Relaxed structures: Sn2CGe

Hydrostatic pressure was applied to Sn2CGe. The atoms and the lattice relaxed at each pressure.

Sn2CGe (P-4m2), relaxed in PBE+D3(BJ)+SOC (VASP):
{"group": "P-4m2", "cell": {"a": 3.933, "c": 5.7}, "sites": [["C", "1a", 0, 0, 0], ["Ge", "1c", 0.5, 0.5, 0.5], ["Sn", "2g", 0, 0.5, 0.7929]]}

Sn2CGe (P-4m2), at 2 GPa, relaxed in PBEsol (our DFT code):
{"group": "P-4m2", "cell": {"a": 3.875, "c": 5.627}, "sites": [["C", "1a", 0, 0, 0], ["Ge", "1c", 0.5, 0.5, 0.5], ["Sn", "2g", 0, 0.5, 0.7936]]}

Sn2CGe (P-4m2), at 2 GPa, relaxed in PBE+D3(BJ)+SOC (VASP):
{"group": "P-4m2", "cell": {"a": 3.898, "c": 5.659}, "sites": [["C", "1a", 0, 0, 0], ["Ge", "1c", 0.5, 0.5, 0.5], ["Sn", "2g", 0, 0.5, 0.7932]]}

Sn2CGe (P-4m2), at 2 GPa, relaxed in r2SCAN (our DFT code):
{"group": "P-4m2", "cell": {"a": 3.901, "c": 5.616}, "sites": [["C", "1a", 0, 0, 0], ["Ge", "1c", 0.5, 0.5, 0.5], ["Sn", "2g", 0, 0.5, 0.7911]]}

Sn2CGe (P-4m2), at 4 GPa, relaxed in PBEsol (our DFT code):
{"group": "P-4m2", "cell": {"a": 3.846, "c": 5.592}, "sites": [["C", "1a", 0, 0, 0], ["Ge", "1c", 0.5, 0.5, 0.5], ["Sn", "2g", 0, 0.5, 0.7938]]}

Sn2CGe (P-4m2), at 4 GPa, relaxed in PBE+D3(BJ)+SOC (VASP):
{"group": "P-4m2", "cell": {"a": 3.868, "c": 5.621}, "sites": [["C", "1a", 0, 0, 0], ["Ge", "1c", 0.5, 0.5, 0.5], ["Sn", "2g", 0, 0.5, 0.7936]]}

Sn2CGe (P-4m2), at 4 GPa, relaxed in r2SCAN (our DFT code):
{"group": "P-4m2", "cell": {"a": 3.873, "c": 5.577}, "sites": [["C", "1a", 0, 0, 0], ["Ge", "1c", 0.5, 0.5, 0.5], ["Sn", "2g", 0, 0.5, 0.7914]]}

Sn2CGe (P-4m2), at 6 GPa, relaxed in PBEsol (our DFT code):
{"group": "P-4m2", "cell": {"a": 3.821, "c": 5.556}, "sites": [["C", "1a", 0, 0, 0], ["Ge", "1c", 0.5, 0.5, 0.5], ["Sn", "2g", 0, 0.5, 0.794]]}

Sn2CGe (P-4m2), at 6 GPa, relaxed in PBE+D3(BJ)+SOC (VASP):
{"group": "P-4m2", "cell": {"a": 3.841, "c": 5.585}, "sites": [["C", "1a", 0, 0, 0], ["Ge", "1c", 0.5, 0.5, 0.5], ["Sn", "2g", 0, 0.5, 0.7938]]}
